Relaxed structures: Ru5Sn7

In Ru5Sn7, one Sn atom in 21 (site 3 of 3) was replaced by Si or In. All runs used one cell of 36 atoms, in which the atoms and the lattice relaxed.

Ru5Sn7 (I4mm), relaxed in PBEsol:
{"group": "I4mm", "cell": {"a": 8.561, "c": 6.315}, "sites": [["Ru", "2a", 0, 0, 0.002], ["Ru", "8d", 0, 0.2391, 0.2999], ["Sn", "2a", 0, 0, 0.5907], ["Sn", "4b", 0, 0.5, 0.067], ["Sn", "8c", 0.2141, 0.2141, 0.9651]]}

Si substituting for Sn (site 3 of 3) in Ru5Sn7 (I4mm), 1 in 21, relaxed in r2SCAN:
36
Lattice="-0.0444 8.5543 -0.0515 8.5543 -0.0444 -0.0515 -4.1987 -4.1987 -9.4623" pbc="T T T"
Ru -4.109 -4.109 -9.42
Si -2.389 -2.389 -9.344
Sn 2.501 -2.397 -9.274
Sn -2.397 2.501 -9.274
Sn 2.52 2.52 -9.32
Ru -0.088 -2.05 -8.338
Ru -2.05 -0.088 -8.338
Ru 2.068 0.038 -8.262
Ru 0.038 2.068 -8.262
Sn 4.3 4.3 -6.943
Sn 4.313 -0.011 -6.795
Sn -0.011 4.313 -6.795
Ru 0.003 0.003 -6.347
Sn -1.835 -1.835 -6.178
Sn 1.846 -1.815 -6.144
Sn -1.815 1.846 -6.144
Sn 1.848 1.848 -6.147
Ru 4.309 -2.203 -5.074
Ru 4.301 2.221 -5.11
Ru -2.203 4.309 -5.074
Ru 2.221 4.301 -5.11
Sn 0.027 0.027 -3.73
Sn 4.313 0.022 -3.594
Sn 0.022 4.313 -3.594
Ru 4.294 4.294 -3.231
Sn 6.13 6.13 -3.065
Sn 2.469 2.469 -2.978
Sn 6.152 2.453 -2.997
Sn 2.453 6.152 -2.997
Ru 6.546 0.008 -1.914
Ru 0.008 6.546 -1.914
Ru 2.074 0.077 -1.836
Ru 0.077 2.074 -1.836
Sn 4.251 4.251 -0.65
Sn 4.289 -0.062 -0.429
Sn -0.062 4.289 -0.429

Si substituting for Sn (site 3 of 3) in Ru5Sn7 (I4mm), 1 in 21, relaxed in PBEsol:
36
Lattice="-0.0461 8.518 -0.0525 8.518 -0.0461 -0.0525 -4.1784 -4.1784 -9.4046" pbc="T T T"
Ru -4.092 -4.092 -9.381
Si -2.375 -2.375 -9.284
Sn 2.495 -2.391 -9.199
Sn -2.391 2.495 -9.199
Sn 2.512 2.512 -9.248
Ru -0.083 -2.036 -8.293
Ru -2.036 -0.083 -8.293
Ru 2.053 0.038 -8.212
Ru 0.038 2.053 -8.212
Sn 4.282 4.282 -6.912
Sn 4.296 -0.008 -6.766
Sn -0.008 4.296 -6.766
Ru 0 0 -6.332
Sn -1.827 -1.827 -6.138
Sn 1.839 -1.802 -6.089
Sn -1.802 1.839 -6.089
Sn 1.836 1.836 -6.097
Ru 4.283 2.221 -5.083
Ru 2.221 4.283 -5.083
Ru 4.294 -2.199 -5.043
Ru -2.199 4.294 -5.043
Sn 0.026 0.026 -3.718
Sn 4.296 0.024 -3.584
Sn 0.024 4.296 -3.584
Ru 4.276 4.276 -3.234
Sn 6.124 2.446 -2.962
Sn 2.446 6.124 -2.962
Sn 6.103 6.103 -3.035
Sn 2.461 2.461 -2.947
Ru 6.525 0.008 -1.903
Ru 0.008 6.525 -1.903
Ru 2.06 0.075 -1.831
Ru 0.075 2.06 -1.831
Sn 4.233 4.233 -0.656
Sn 4.271 -0.069 -0.439
Sn -0.069 4.271 -0.439

In substituting for Sn (site 3 of 3) in Ru5Sn7 (I4mm), 1 in 21, relaxed in r2SCAN:
36
Lattice="0.0138 8.6288 0.0219 8.6288 0.0138 0.0219 -4.3455 -4.3455 -9.4817" pbc="T T T"
Sn 2.438 -2.478 -9.263
Sn -2.478 2.438 -9.263
Sn 2.428 2.428 -9.258
In -2.475 -2.475 -9.247
Ru 0.019 -2.066 -8.165
Ru -2.066 0.019 -8.165
Ru 2.065 -0.013 -8.19
Ru -0.013 2.065 -8.19
Sn 4.304 4.304 -6.877
Sn 4.301 0.003 -6.707
Sn 0.003 4.301 -6.707
Ru -0.005 -0.005 -6.299
Sn -1.869 -1.869 -6.138
Sn 1.842 -1.86 -6.089
Sn -1.86 1.842 -6.089
Sn 1.838 1.838 -6.084
Ru 4.3 -2.249 -5.06
Ru -2.249 4.3 -5.06
Ru 4.299 2.235 -5.034
Ru 2.235 4.299 -5.034
Sn -0.014 -0.014 -3.697
Sn 4.301 -0.012 -3.561
Sn -0.012 4.301 -3.561
Ru 4.306 4.306 -3.128
Sn 2.455 2.455 -2.909
Sn 6.15 2.465 -2.926
Sn 2.465 6.15 -2.926
Sn 6.156 6.156 -2.92
Ru 2.061 -0.027 -1.874
Ru 6.523 -0.006 -1.868
Ru -0.027 2.061 -1.874
Ru -0.006 6.523 -1.868
Sn 4.314 4.314 -0.527
Sn 4.292 0.05 -0.386
Sn 0.05 4.292 -0.386
Ru -0.021 -0.021 -0.067

In substituting for Sn (site 3 of 3) in Ru5Sn7 (I4mm), 1 in 21, relaxed in PBEsol:
36
Lattice="0.0128 8.5875 0.0219 8.5875 0.0128 0.0219 -4.3244 -4.3244 -9.4354" pbc="T T T"
In -2.472 -2.472 -9.183
Sn 2.432 -2.472 -9.197
Sn -2.472 2.432 -9.197
Sn 2.422 2.422 -9.194
Ru 2.046 -0.014 -8.154
Ru -0.014 2.046 -8.154
Ru 0.014 -2.048 -8.129
Ru -2.048 0.014 -8.129
Sn 4.284 4.284 -6.851
Sn 4.28 0.003 -6.688
Sn 0.003 4.28 -6.688
Ru -0.005 -0.005 -6.288
Sn -1.857 -1.857 -6.091
Sn 1.828 -1.847 -6.043
Sn -1.847 1.828 -6.043
Sn 1.827 1.827 -6.038
Ru 4.279 -2.247 -5.035
Ru 4.279 2.233 -5.008
Ru -2.247 4.279 -5.035
Ru 2.233 4.279 -5.008
Sn -0.013 -0.013 -3.692
Sn 4.28 -0.012 -3.556
Sn -0.012 4.28 -3.556
Ru 4.285 4.285 -3.135
Sn 2.446 2.446 -2.877
Sn 6.117 2.454 -2.894
Sn 2.454 6.117 -2.894
Sn 6.124 6.124 -2.891
Ru 2.042 -0.027 -1.87
Ru 6.502 -0.006 -1.864
Ru -0.027 2.042 -1.87
Ru -0.006 6.502 -1.864
Sn 4.294 4.294 -0.537
Sn 4.271 0.051 -0.4
Sn 0.051 4.271 -0.4
Ru -0.02 -0.02 -0.078
